Relaxed structures: In6GaAs3Sb4

In In6GaAs3Sb4, a fraction x of the As atoms was replaced by P. Every composition used one cell of 14 atoms with 3 of these sites, and the atoms and the lattice relaxed.

In6GaAs3Sb4 (Cm), relaxed in PBEsol (VASP):
{"group": "Cm", "cell": {"a": 19.297, "b": 4.445, "c": 10.842, "beta": 111.76}, "sites": [["As", "2a", 0.2875, 0, 0.0905], ["As", "2a", 0.3496, 0.5, 0.828], ["As", "2a", 0.4266, 0, 0.5447], ["Ga", "2a", 0.2923, 0, 0.8645], ["In", "2a", 0.0686, 0.5, 0.7032], ["In", "2a", 0.1475, 0, 0.4251], ["In", "2a", 0.2188, 0.5, 0.1213], ["In", "2a", 0.3633, 0.5, 0.5918], ["In", "2a", 0.4184, 0, 0.2943], ["In", "2a", 0.4894, 0.5, 0.9977], ["Sb", "2a", 0.0664, 0.5, 0.9593], ["Sb", "2a", 0.1526, 0, 0.6862], ["Sb", "2a", 0.2228, 0.5, 0.3834], ["Sb", "2a", 0.4963, 0.5, 0.2599]]}

In6GaAs2PSb4 (Cm), relaxed in PBEsol (VASP):
{"group": "Cm", "cell": {"a": 19.21, "b": 4.422, "c": 10.774, "beta": 111.77}, "sites": [["As", "2a", 0.3501, 0.5, 0.8324], ["As", "2a", 0.425, 0, 0.5428], ["Ga", "2a", 0.293, 0, 0.8723], ["In", "2a", 0.0678, 0.5, 0.6998], ["In", "2a", 0.1474, 0, 0.4245], ["In", "2a", 0.222, 0.5, 0.1186], ["In", "2a", 0.3622, 0.5, 0.5936], ["In", "2a", 0.4143, 0, 0.2889], ["In", "2a", 0.4912, 0.5, 0.9996], ["P", "2a", 0.287, 0, 0.0901], ["Sb", "2a", 0.0683, 0.5, 0.9589], ["Sb", "2a", 0.1539, 0, 0.6876], ["Sb", "2a", 0.2227, 0.5, 0.3803], ["Sb", "2a", 0.4951, 0.5, 0.2609]]}

In6GaAsP2Sb4 (Cm), relaxed in PBEsol (VASP):
{"group": "Cm", "cell": {"a": 19.122, "b": 4.398, "c": 10.716, "beta": 111.8}, "sites": [["As", "2a", 0.3499, 0.5, 0.8286], ["Ga", "2a", 0.2931, 0, 0.8712], ["In", "2a", 0.0638, 0.5, 0.6954], ["In", "2a", 0.1488, 0, 0.4263], ["In", "2a", 0.2218, 0.5, 0.116], ["In", "2a", 0.3651, 0.5, 0.5903], ["In", "2a", 0.415, 0, 0.2962], ["In", "2a", 0.4904, 0.5, 0.0014], ["P", "2a", 0.2885, 0, 0.0912], ["P", "2a", 0.4247, 0, 0.5432], ["Sb", "2a", 0.0673, 0.5, 0.9579], ["Sb", "2a", 0.1522, 0, 0.6883], ["Sb", "2a", 0.224, 0.5, 0.3795], ["Sb", "2a", 0.4955, 0.5, 0.2644]]}

In6GaP3Sb4 (Cm), relaxed in PBEsol (VASP):
{"group": "Cm", "cell": {"a": 19.008, "b": 4.372, "c": 10.653, "beta": 111.65}, "sites": [["Ga", "2a", 0.2958, 0, 0.8682], ["In", "2a", 0.0651, 0.5, 0.6971], ["In", "2a", 0.1482, 0, 0.4225], ["In", "2a", 0.2219, 0.5, 0.1142], ["In", "2a", 0.3653, 0.5, 0.5978], ["In", "2a", 0.4138, 0, 0.2989], ["In", "2a", 0.4863, 0.5, 0.9972], ["P", "2a", 0.2891, 0, 0.0882], ["P", "2a", 0.3497, 0.5, 0.8291], ["P", "2a", 0.4249, 0, 0.5476], ["Sb", "2a", 0.0662, 0.5, 0.9589], ["Sb", "2a", 0.1539, 0, 0.6871], ["Sb", "2a", 0.2258, 0.5, 0.38], ["Sb", "2a", 0.4941, 0.5, 0.2633]]}
